Relaxed structures: Ti4Pt3NiGe4

In Ti4Pt3NiGe4, one Ge atom in 16 (4-fold site) was replaced by As or Sb. All runs used one cell of 48 atoms, in which the atoms and the lattice relaxed.

Ti4Pt3NiGe4 (P-4m2), relaxed in PBEsol:
{"group": "P-4m2", "cell": {"a": 4.116, "c": 11.789}, "sites": [["Ge", "2g", 0, 0.5, 0.1158], ["Ge", "2g", 0, 0.5, 0.6281], ["Ni", "1b", 0.5, 0.5, 0], ["Pt", "1c", 0.5, 0.5, 0.5], ["Pt", "2e", 0, 0, 0.2439], ["Ti", "2g", 0, 0.5, 0.3716], ["Ti", "2g", 0, 0.5, 0.8853]]}

As substituting for Ge (4-fold site) in Ti4Pt3NiGe4 (P-4m2), 1 in 16, relaxed in r2SCAN:
48
Lattice="0 8.2651 0 -8.2663 0 0 4.1332 4.1325 11.8678" pbc="T T T"
Ni -2.067 2.064 0.007
Ni -2.067 6.201 0.007
Ti -6.2 4.133 1.347
Ti -6.2 8.265 1.325
Ge -4.137 2.07 1.37
Ge 0.004 2.07 1.37
Ti -2.067 4.133 1.352
Ge -4.137 6.195 1.37
Ge 0.004 6.195 1.37
Ti -2.067 8.265 1.364
Pt -4.131 4.133 2.91
Pt -0.002 4.133 2.91
Pt -4.13 8.265 2.905
Pt -0.003 8.265 2.905
Ti -4.122 2.077 4.408
Ti -0.012 2.077 4.408
Ge -6.2 4.133 4.407
Ge -2.067 4.133 4.417
Ti -4.122 6.188 4.408
Ti -0.012 6.188 4.408
As -6.2 8.265 4.418
Ge -2.067 8.265 4.426
Pt -2.067 2.068 5.93
Pt 2.067 2.069 5.935
Pt -2.067 6.197 5.93
Pt 2.067 6.196 5.935
Ti 2.067 4.133 7.447
Ti -2.067 4.133 7.461
Ge -4.129 6.202 7.454
Ge -0.004 6.202 7.454
Ti -2.067 8.265 7.465
Ti 2.067 8.265 7.484
Ge -4.129 10.328 7.454
Ge -0.004 10.328 7.454
Pt -4.137 4.133 8.956
Pt 0.004 4.133 8.956
Pt -4.137 8.265 8.966
Pt 0.004 8.265 8.966
Ge -2.067 4.133 10.482
Ge 2.067 4.133 10.497
Ti -4.136 6.196 10.516
Ti 0.003 6.196 10.516
Ge -2.067 8.265 10.494
Ge 2.067 8.265 10.503
Ti -4.136 10.334 10.516
Ti 0.003 10.334 10.516
Ni -2.067 6.195 11.865
Ni -2.067 10.335 11.865

As substituting for Ge (4-fold site) in Ti4Pt3NiGe4 (P-4m2), 1 in 16, relaxed in PBEsol:
48
Lattice="0 8.2218 0 -8.2232 0 0 4.1116 4.1109 11.8232" pbc="T T T"
Ni -2.056 2.054 0.006
Ni -2.056 6.168 0.006
Ti -6.167 4.111 1.341
Ti -2.056 4.111 1.345
Ti -6.167 8.222 1.32
Ge -4.115 2.059 1.362
Ge 0.003 2.059 1.362
Ge -4.115 6.163 1.362
Ge 0.003 6.163 1.362
Ti -2.056 8.222 1.357
Pt -4.11 4.111 2.896
Pt -0.001 4.111 2.896
Pt -4.111 8.222 2.893
Pt -0.001 8.222 2.893
Ti -4.101 2.066 4.391
Ti -0.011 2.066 4.391
Ge -6.167 4.111 4.392
Ge -2.056 4.111 4.4
Ti -4.101 6.156 4.391
Ti -0.011 6.156 4.391
As -6.167 8.222 4.4
Ge -2.056 8.222 4.406
Pt -2.056 2.057 5.908
Pt 2.056 2.056 5.911
Pt -2.056 6.165 5.908
Pt 2.056 6.166 5.911
Ti -2.056 4.111 7.434
Ti 2.056 4.111 7.42
Ge -4.108 6.169 7.427
Ge -0.004 6.169 7.427
Ti -2.056 8.222 7.438
Ge -4.108 10.275 7.427
Ge -0.004 10.275 7.427
Ti 2.056 8.222 7.455
Pt -4.116 4.111 8.925
Pt 0.004 4.111 8.925
Pt -4.115 8.222 8.934
Pt 0.004 8.222 8.934
Ge -2.056 4.111 10.446
Ge 2.056 4.111 10.46
Ti -4.114 6.163 10.478
Ti 0.002 6.163 10.478
Ge -2.056 8.222 10.457
Ge 2.056 8.222 10.466
Ti -4.114 10.28 10.478
Ti 0.002 10.28 10.478
Ni -2.056 6.163 11.82
Ni -2.056 10.281 11.82

Sb substituting for Ge (4-fold site) in Ti4Pt3NiGe4 (P-4m2), 1 in 16, relaxed in r2SCAN:
48
Lattice="0 8.2879 0 -8.2928 0 0 4.1464 4.1439 11.8964" pbc="T T T"
Ti -6.22 4.144 1.349
Ti -2.073 4.144 1.342
Ti -6.22 8.288 1.303
Ti -2.073 8.288 1.329
Ge -4.145 2.078 1.364
Ge -0.002 2.078 1.364
Ge -4.145 6.21 1.364
Ge -0.002 6.21 1.364
Pt -4.141 4.144 2.91
Pt -0.005 4.144 2.91
Pt -4.098 8.288 2.876
Pt -0.049 8.288 2.876
Ti -4.112 2.105 4.419
Ti -0.034 2.105 4.419
Ge -6.22 4.144 4.423
Ge -2.073 4.144 4.428
Ti -4.112 6.183 4.419
Ti -0.034 6.183 4.419
Sb -6.22 8.288 4.427
Ge -2.073 8.288 4.435
Pt -2.073 2.076 5.953
Pt 2.073 2.117 5.987
Pt -2.073 6.212 5.953
Pt 2.073 6.17 5.987
Ti -2.073 4.144 7.492
Ti 2.073 4.144 7.506
Ge -4.139 6.214 7.482
Ge -0.007 6.214 7.482
Ti -2.073 8.288 7.486
Ti 2.073 8.288 7.531
Ge -4.139 10.361 7.482
Ge -0.007 10.361 7.482
Pt -4.141 4.144 8.991
Pt -0.005 4.144 8.991
Pt -4.146 8.288 8.989
Pt 0 8.288 8.989
Ge -2.073 4.144 10.508
Ge 2.073 4.144 10.512
Ti -4.146 6.216 10.54
Ti 0 6.216 10.54
Ge -2.073 8.288 10.52
Ge 2.073 8.288 10.521
Ti -4.146 10.36 10.54
Ti 0 10.36 10.54
Ni -2.073 6.215 11.892
Ni 2.073 6.221 11.887
Ni -2.073 10.361 11.892
Ni 2.073 10.355 11.887

Sb substituting for Ge (4-fold site) in Ti4Pt3NiGe4 (P-4m2), 1 in 16, relaxed in PBEsol:
48
Lattice="0 8.2442 0 -8.2492 0 0 4.1246 4.1221 11.851" pbc="T T T"
Ti -6.187 4.122 1.343
Ti -2.062 4.122 1.335
Ti -6.187 8.244 1.301
Ti -2.062 8.244 1.321
Ge -4.123 2.068 1.356
Ge -0.001 2.068 1.356
Ge -4.123 6.176 1.356
Ge -0.001 6.176 1.356
Pt -4.12 4.122 2.896
Pt -0.005 4.122 2.896
Pt -4.075 8.244 2.862
Pt -0.05 8.244 2.862
Ti -4.092 2.092 4.402
Ti -0.032 2.092 4.402
Ge -6.187 4.122 4.404
Ge -2.062 4.122 4.411
Ti -4.092 6.152 4.402
Ti -0.032 6.152 4.402
Sb -6.187 8.244 4.409
Ge -2.062 8.244 4.419
Pt -2.062 2.065 5.93
Pt -2.062 6.179 5.93
Pt 2.062 2.108 5.965
Pt 2.062 6.137 5.965
Ti -2.062 4.122 7.464
Ti 2.062 4.122 7.48
Ge -4.117 6.182 7.454
Ge -0.008 6.182 7.454
Ti -2.062 8.244 7.458
Ti 2.062 8.244 7.5
Ge -4.117 10.307 7.454
Ge -0.008 10.307 7.454
Pt -4.119 4.122 8.96
Pt -0.006 4.122 8.96
Pt -4.124 8.244 8.957
Pt 0 8.244 8.957
Ge -2.062 4.122 10.472
Ge 2.062 4.122 10.474
Ti -4.124 6.183 10.501
Ti 0 6.183 10.501
Ge -2.062 8.244 10.482
Ge 2.062 8.244 10.483
Ti -4.124 10.305 10.501
Ti 0 10.305 10.501
Ni -2.062 6.182 11.847
Ni 2.062 6.188 11.841
Ni -2.062 10.306 11.847
Ni 2.062 10.3 11.841
